Relaxed structures: CoNiGeSi

A uniaxial stress strained CoNiGeSi along [100]. Positive strain is tensile. Indices refer to the conventional cell of the ordered crystal (P21). The atoms and the rest of the lattice relaxed, so that the only stress is the imposed one.

CoNiGeSi (P21), -2.4% uniaxial strain along [100], relaxed in PBE (VASP):
{"group": "P2_1", "cell": {"a": 4.452, "b": 4.615, "c": 4.63, "beta": 90.72}, "sites": [["Co", "2a", 0.1378, 0.6448, 0.8765], ["Ge", "2a", 0.3421, 0.1557, 0.9102], ["Ni", "2a", 0.3552, 0.3589, 0.4032], ["Si", "2a", 0.151, 0.8406, 0.4081]]}

CoNiGeSi (P21), -1.2% uniaxial strain along [100], relaxed in PBE (VASP):
{"group": "P2_1", "cell": {"a": 4.507, "b": 4.601, "c": 4.604, "beta": 90.84}, "sites": [["Co", "2a", 0.1378, 0.6442, 0.8782], ["Ge", "2a", 0.3409, 0.1552, 0.9099], ["Ni", "2a", 0.355, 0.36, 0.4029], ["Si", "2a", 0.1512, 0.8406, 0.4082]]}

CoNiGeSi (P21), +1.2% uniaxial strain along [100], relaxed in PBE (VASP):
{"group": "P2_1", "cell": {"a": 4.56, "b": 4.569, "c": 4.617, "beta": 91.03}, "sites": [["Co", "2a", 0.1194, 0.357, 0.8629], ["Ge", "2a", 0.091, 0.8459, 0.6613], ["Ni", "2a", 0.4021, 0.1379, 0.3547], ["Si", "2a", 0.4081, 0.6592, 0.1517]]}

CoNiGeSi (P21), +2.4% uniaxial strain along [100], relaxed in PBE (VASP):
{"group": "P2_1", "cell": {"a": 4.542, "b": 4.552, "c": 4.671, "beta": 91.11}, "sites": [["Co", "2a", 0.1186, 0.3576, 0.8635], ["Ge", "2a", 0.0916, 0.8465, 0.6626], ["Ni", "2a", 0.4016, 0.1368, 0.3548], ["Si", "2a", 0.4078, 0.659, 0.1521]]}

CoNiGeSi (P21), +2.4% uniaxial strain along [100], other dimensions held, relaxed in PBE (VASP):
{"group": "P2_1", "cell": {"a": 4.581, "b": 4.585, "c": 4.671, "beta": 90.96}, "sites": [["Co", "2a", 0.1216, 0.3588, 0.8655], ["Ge", "2a", 0.0912, 0.8456, 0.6627], ["Ni", "2a", 0.4006, 0.1359, 0.3564], ["Si", "2a", 0.4086, 0.6597, 0.1523]]}
